Relaxed structures: TiV5Sn2

In TiV5Sn2, one Sn atom in 8 was replaced by Al or Ge. All runs used one cell of 32 atoms, in which the atoms and the lattice relaxed.

TiV5Sn2 (P-4m2), relaxed in PBEsol (our DFT code):
{"group": "P-4m2", "cell": {"a": 4.997, "c": 4.843}, "sites": [["Sn", "2g", 0, 0.5, 0.2552], ["Ti", "1a", 0, 0, 0], ["V", "1d", 0, 0, 0.5], ["V", "4k", 0.2638, 0.5, 0.7512]]}

TiV5Sn2 (P-4m2), relaxed in SG4 (VASP):
{"group": "P-4m2", "cell": {"a": 4.993, "c": 4.871}, "sites": [["Sn", "2g", 0, 0.5, 0.2548], ["Ti", "1a", 0, 0, 0], ["V", "1d", 0, 0, 0.5], ["V", "4k", 0.2607, 0.5, 0.7507]]}

TiV5Sn2 (P-4m2), relaxed in r2SCAN+SOC (our DFT code):
{"group": "P-4m2", "cell": {"a": 5.023, "c": 4.899}, "sites": [["Sn", "2g", 0, 0.5, 0.2536], ["Ti", "1a", 0, 0, 0], ["V", "1d", 0, 0, 0.5], ["V", "4k", 0.2607, 0.5, 0.7494]]}

TiV5Sn2 (P-4m2), relaxed in HSE06 (our DFT code):
{"group": "P-4m2", "cell": {"a": 5.007, "c": 4.872}, "sites": [["Sn", "2g", 0, 0.5, 0.2516], ["Ti", "1a", 0, 0, 0], ["V", "1d", 0, 0, 0.5], ["V", "4k", 0.2622, 0.5, 0.7468]]}

Al substituting for Sn in TiV5Sn2 (P-4m2), 1 in 8, relaxed in r2SCAN (our DFT code):
{"group": "Imm2", "cell": {"a": 9.964, "b": 10.027, "c": 9.805}, "sites": [["Al", "2a", 0, 0, 0.8736], ["Sn", "2a", 0, 0, 0.3751], ["Sn", "2b", 0, 0.5, 0.3797], ["Sn", "2b", 0, 0.5, 0.8772], ["Sn", "8e", 0.2485, 0.2509, 0.1236], ["Ti", "4c", 0.2452, 0, 0.7523], ["Ti", "4c", 0.2487, 0.5, 0.7481], ["V", "4c", 0.2396, 0, 0.0011], ["V", "4c", 0.2499, 0.5, 0], ["V", "4d", 0, 0.1234, 0.1106], ["V", "4d", 0, 0.127, 0.6321], ["V", "4d", 0, 0.3684, 0.6257], ["V", "4d", 0, 0.3751, 0.1269], ["V", "8e", 0.1168, 0.2433, 0.8744], ["V", "8e", 0.1197, 0.2507, 0.3771]]}

Al substituting for Sn in TiV5Sn2 (P-4m2), 1 in 8, relaxed in PBEsol (our DFT code):
{"group": "Imm2", "cell": {"a": 9.919, "b": 9.977, "c": 9.68}, "sites": [["Al", "2a", 0, 0, 0.8745], ["Sn", "2a", 0, 0, 0.3771], ["Sn", "2b", 0, 0.5, 0.3793], ["Sn", "2b", 0, 0.5, 0.8784], ["Sn", "8e", 0.2486, 0.2499, 0.1226], ["Ti", "4c", 0.2459, 0, 0.7509], ["Ti", "4c", 0.2492, 0.5, 0.7498], ["V", "4c", 0.2409, 0, 0.9991], ["V", "4c", 0.25, 0, 0.5013], ["V", "4d", 0, 0.1236, 0.114], ["V", "4d", 0, 0.1296, 0.6325], ["V", "4d", 0, 0.3684, 0.6263], ["V", "4d", 0, 0.3722, 0.1272], ["V", "8e", 0.1149, 0.2431, 0.8737], ["V", "8e", 0.1174, 0.2506, 0.3757]]}

Al substituting for Sn in TiV5Sn2 (P-4m2), 1 in 8, relaxed in SG4 (VASP):
{"group": "Imm2", "cell": {"a": 9.916, "b": 9.972, "c": 9.736}, "sites": [["Al", "2a", 0, 0, 0.8743], ["Sn", "2a", 0, 0, 0.3758], ["Sn", "2b", 0, 0.5, 0.3798], ["Sn", "2b", 0, 0.5, 0.8782], ["Sn", "8e", 0.2489, 0.2505, 0.1229], ["Ti", "4c", 0.2458, 0, 0.7519], ["Ti", "4c", 0.2489, 0.5, 0.7488], ["V", "4c", 0.2406, 0, 0.0001], ["V", "4c", 0.2497, 0, 0.5004], ["V", "4d", 0, 0.1238, 0.113], ["V", "4d", 0, 0.1272, 0.632], ["V", "4d", 0, 0.3693, 0.6264], ["V", "4d", 0, 0.3735, 0.1274], ["V", "8e", 0.1165, 0.2433, 0.8742], ["V", "8e", 0.1191, 0.2506, 0.3759]]}

Al substituting for Sn in TiV5Sn2 (P-4m2), 1 in 8, relaxed in r2SCAN+SOC (our DFT code):
{"group": "Imm2", "cell": {"a": 9.993, "b": 10.01, "c": 9.79}, "sites": [["Al", "2a", 0, 0, 0.8743], ["Sn", "2a", 0, 0, 0.3707], ["Sn", "2b", 0, 0.5, 0.3811], ["Sn", "2b", 0, 0.5, 0.8755], ["Sn", "8e", 0.2486, 0.2532, 0.1246], ["Ti", "4c", 0.2455, 0, 0.7572], ["Ti", "4c", 0.2485, 0.5, 0.7444], ["V", "4c", 0.2406, 0, 0.0035], ["V", "4c", 0.249, 0, 0.4966], ["V", "4d", 0, 0.1242, 0.6297], ["V", "4d", 0, 0.1286, 0.1089], ["V", "4d", 0, 0.3642, 0.6252], ["V", "4d", 0, 0.3757, 0.1265], ["V", "8e", 0.117, 0.2433, 0.8758], ["V", "8e", 0.1202, 0.2503, 0.3781]]}

Al substituting for Sn in TiV5Sn2 (P-4m2), 1 in 8, relaxed in HSE06 (our DFT code):
{"group": "Imm2", "cell": {"a": 9.928, "b": 9.989, "c": 9.758}, "sites": [["Al", "2a", 0, 0, 0.3769], ["Sn", "2a", 0, 0, 0.8873], ["Sn", "2b", 0, 0.5, 0.3676], ["Sn", "2b", 0, 0.5, 0.8793], ["Sn", "8e", 0.2437, 0.2531, 0.6219], ["Ti", "4d", 0, 0.2465, 0.4857], ["Ti", "4d", 0, 0.2513, 0.0109], ["V", "4c", 0.1206, 0.5, 0.6247], ["V", "4c", 0.1209, 0, 0.6235], ["V", "4c", 0.1332, 0, 0.1484], ["V", "4c", 0.147, 0.5, 0.1291], ["V", "4d", 0, 0.241, 0.2444], ["V", "4d", 0, 0.2479, 0.7562], ["V", "8e", 0.2439, 0.1179, 0.3717], ["V", "8e", 0.2488, 0.1219, 0.8672]]}

Ge substituting for Sn in TiV5Sn2 (P-4m2), 1 in 8, relaxed in r2SCAN (our DFT code):
{"group": "Imm2", "cell": {"a": 9.926, "b": 9.999, "c": 9.832}, "sites": [["Ge", "2a", 0, 0, 0.8731], ["Sn", "2a", 0, 0, 0.3769], ["Sn", "2b", 0, 0.5, 0.378], ["Sn", "2b", 0, 0.5, 0.8771], ["Sn", "8e", 0.249, 0.2502, 0.1236], ["Ti", "4c", 0.2432, 0, 0.7518], ["Ti", "4c", 0.2489, 0.5, 0.7491], ["V", "4c", 0.2384, 0, 0.9994], ["V", "4c", 0.2494, 0.5, 0.0015], ["V", "4d", 0, 0.1214, 0.1107], ["V", "4d", 0, 0.1259, 0.6342], ["V", "4d", 0, 0.3717, 0.6244], ["V", "4d", 0, 0.3749, 0.1264], ["V", "8e", 0.1177, 0.2419, 0.8747], ["V", "8e", 0.1207, 0.2504, 0.3767]]}

Ge substituting for Sn in TiV5Sn2 (P-4m2), 1 in 8, relaxed in PBEsol (our DFT code):
{"group": "Imm2", "cell": {"a": 9.847, "b": 9.96, "c": 9.729}, "sites": [["Ge", "2a", 0, 0, 0.8735], ["Sn", "2a", 0, 0, 0.3776], ["Sn", "2b", 0, 0.5, 0.3784], ["Sn", "2b", 0, 0.5, 0.8781], ["Sn", "8e", 0.2493, 0.2499, 0.1229], ["Ti", "4c", 0.2435, 0, 0.7507], ["Ti", "4c", 0.2489, 0.5, 0.7497], ["V", "4c", 0.2386, 0, 0.9995], ["V", "4c", 0.2496, 0.5, 0.002], ["V", "4d", 0, 0.1209, 0.1121], ["V", "4d", 0, 0.1258, 0.6345], ["V", "4d", 0, 0.3727, 0.6254], ["V", "4d", 0, 0.3744, 0.1271], ["V", "8e", 0.1155, 0.2417, 0.8743], ["V", "8e", 0.1181, 0.2503, 0.3755]]}

Ge substituting for Sn in TiV5Sn2 (P-4m2), 1 in 8, relaxed in SG4 (VASP):
{"group": "Imm2", "cell": {"a": 9.86, "b": 9.948, "c": 9.773}, "sites": [["Ge", "2a", 0, 0, 0.8734], ["Sn", "2a", 0, 0, 0.3772], ["Sn", "2b", 0, 0.5, 0.3783], ["Sn", "2b", 0, 0.5, 0.8779], ["Sn", "8e", 0.2494, 0.25, 0.1231], ["Ti", "4c", 0.2434, 0, 0.7512], ["Ti", "4c", 0.2489, 0.5, 0.7496], ["V", "4c", 0.2385, 0, 0.9995], ["V", "4c", 0.2497, 0.5, 0.0014], ["V", "4d", 0, 0.1212, 0.1118], ["V", "4d", 0, 0.1252, 0.6344], ["V", "4d", 0, 0.3732, 0.625], ["V", "4d", 0, 0.3747, 0.1271], ["V", "8e", 0.1174, 0.2416, 0.8746], ["V", "8e", 0.1199, 0.2503, 0.3757]]}

Ge substituting for Sn in TiV5Sn2 (P-4m2), 1 in 8, relaxed in r2SCAN+SOC (our DFT code):
{"group": "Imm2", "cell": {"a": 9.925, "b": 9.986, "c": 9.842}, "sites": [["Ge", "2a", 0, 0, 0.8731], ["Sn", "2a", 0, 0, 0.3765], ["Sn", "2b", 0, 0.5, 0.3778], ["Sn", "2b", 0, 0.5, 0.8763], ["Sn", "8e", 0.2488, 0.2505, 0.124], ["Ti", "4c", 0.243, 0, 0.7524], ["Ti", "4c", 0.2489, 0.5, 0.7488], ["V", "4c", 0.238, 0, 0.9996], ["V", "4c", 0.2492, 0.5, 0.001], ["V", "4d", 0, 0.1212, 0.1104], ["V", "4d", 0, 0.1254, 0.634], ["V", "4d", 0, 0.371, 0.6241], ["V", "4d", 0, 0.3753, 0.1256], ["V", "8e", 0.118, 0.2418, 0.8749], ["V", "8e", 0.1213, 0.2504, 0.3773]]}

Ge substituting for Sn in TiV5Sn2 (P-4m2), 1 in 8, relaxed in HSE06 (our DFT code):
{"group": "Imm2", "cell": {"a": 9.87, "b": 9.957, "c": 9.844}, "sites": [["Ge", "2a", 0, 0, 0.8627], ["Sn", "2a", 0, 0, 0.3705], ["Sn", "2b", 0, 0.5, 0.3961], ["Sn", "2b", 0, 0.5, 0.8971], ["Sn", "8e", 0.2499, 0.2493, 0.1189], ["Ti", "4c", 0.2412, 0.5, 0.7519], ["Ti", "4c", 0.2463, 0, 0.7479], ["V", "4c", 0.2312, 0, 0.0007], ["V", "4c", 0.2457, 0, 0.5002], ["V", "4d", 0, 0.1166, 0.099], ["V", "4d", 0, 0.123, 0.6287], ["V", "4d", 0, 0.3684, 0.1473], ["V", "4d", 0, 0.3704, 0.6434], ["V", "8e", 0.118, 0.2449, 0.8695], ["V", "8e", 0.12, 0.2545, 0.3706]]}
